Al4NPSb2 (Pm)

This crystal was derived from Ga4NPAs2 (Pm; itself made from GaAs by substitution) by replacing Ga by Al, then replacing As by Sb.

Our DFT code relaxed the cell in r2SCAN, with our DFT code's soft PAW datasets, plane waves to 500 eV, Gaussian smearing of 0.1 eV. A copy was also relaxed with PBEsol (our DFT code) and the machine-learned potential MACE-MPA-0.

Computing times, on virtual CPUs of a shared Intel Xeon server
Method | k-points | One run
r2SCAN (our DFT code) | 7×11×6 | 2.8 min on 2 CPUs
r2SCAN (VASP) | 7×11×6 | not given
PBEsol (our DFT code) | 7×11×6 | 3.3 min on 1 CPU
TASK (VASP) | 7×11×6 | not given
rSCAN (VASP) | 7×11×6 | not given
HSE06 (our DFT code) | 7×10×6 | 3.3 min on 8 CPUs
MACE-MPA-0 | n/a | under 1 s on 1 CPU
One run is the wall time to compute the 8-atom cell from scratch, at fixed geometry with those k-points, plus any analysis of its bands, orbitals and charges, which differs between methods.

The formation energy's elemental references include orthorhombic P. The density of states is a broadened average over interpolated bands, and can be 20% or more from the value at the Fermi level itself.

The crystal is monoclinic (Pm). Its primitive cell in JSON:
{"lattice_angstrom": [[6.3712, 0.0, -0.0314], [0.0, 3.8856, 0.0], [-0.0329, 0.0, 6.8336]], "species": ["N", "P", "Al", "Al", "Al", "Al", "Sb", "Sb"], "fractional": [[0.1227, 0.5, 0.8485], [0.6292, 0.5, 0.1374], [0.0448, 0.0, 0.7351], [0.4217, 0.5, 0.8501], [0.9998, 0.5, 0.1033], [0.5357, 0.0, 0.3067], [0.6243, 0.0, 0.6795], [0.1257, 0.0, 0.3394]]}

Property | r2SCAN | PBEsol | MACE-MPA-0
Formation energy (eV/atom) | −0.418 | −0.316 | −0.357
Volume per atom (Å³) | 21.15 | 20.91 | 21.49
Bulk modulus (GPa) | n/a | n/a | 70
Density of states at E_F (states/eV per atom) | 0.10 | 0.15 | n/a

It has no band gap in r2SCAN. It has none in HSE06 either.

At 0 K, MACE-MPA-0 finds no imaginary vibration in a supercell of 32 atoms.